HfP2 (P4/nmm)

This crystal was built from HfSb2 (P4/nmm) by replacing Sb by P.

Method
We optimised the atoms and lattice with plane-wave r2SCAN in our DFT code, keeping the symmetry. For comparison we relaxed it with the hybrid HSE06 (our DFT code), PBEsol (our DFT code) and the machine-learned potential SevenNet-l3i5.

Computing times, on virtual CPUs of a shared AMD EPYC server
Method | k-points | One run
r2SCAN (our DFT code) | 11×11×5 | 36 s on 1 CPU
PBEsol (our DFT code) | 11×11×5 | 26 s on 1 CPU
revTPSS (VASP) | 11×11×5 | not given
OFR2 (VASP) | 11×11×5 | not given
HSE06 (our DFT code) | 9×9×4 | 50 s on 4 CPUs
SevenNet-l3i5 | n/a | under 1 s on 1 CPU
One run is the wall time to compute the 6-atom cell from scratch, at fixed geometry with those k-points, plus any analysis of its bands, orbitals and charges, which differs between methods.

The formation energy's elemental references include orthorhombic P. HSE06 tends to make a metal's bands too wide and its moments too large, so a GGA is often nearer to measurement. The density of states is a broadened average over interpolated bands, and can be 20% or more from the value at the Fermi level itself.

Structure
The crystal is tetragonal (P4/nmm). Its primitive cell in extended XYZ format, in Å:
6
Lattice="2.5041 0 2.5041 2.5041 0 -2.5041 0 7.8686 0" pbc="T T T"
P 0 0 0
P 2.504 0 0
P 1.252 4.84 1.252
P 1.252 3.028 -1.252
Hf 1.252 2.105 1.252
Hf 1.252 5.763 -1.252

Properties
Formation energy (eV/atom): r2SCAN gives −0.981, HSE06 gives −0.986, PBEsol gives −1.008, SevenNet-l3i5 gives −0.982
Volume per atom (Å³): r2SCAN gives 16.45, HSE06 gives 16.30, PBEsol gives 15.95, SevenNet-l3i5 gives 16.24
Bulk modulus (GPa): HSE06 gives 142
Density of states at E_F (states/eV per atom): r2SCAN gives 0.31, HSE06 gives 0.29, PBEsol gives 0.32
Highest phonon at Γ (cm⁻¹): r2SCAN gives 323, PBEsol gives 322, SevenNet-l3i5 gives 331

It has no band gap in r2SCAN, and the states at the Fermi level are mainly P p and Hf d. It has none in HSE06 either.

Experiment
A sample of this composition has been made, with a cell that fits Pnma (Sims et al., 2020).

Stability
At 0 K, r2SCAN finds no imaginary vibration at the zone centre, though SevenNet-l3i5 finds it unstable, with imaginary vibration at the zone centre (down to 160i cm⁻¹).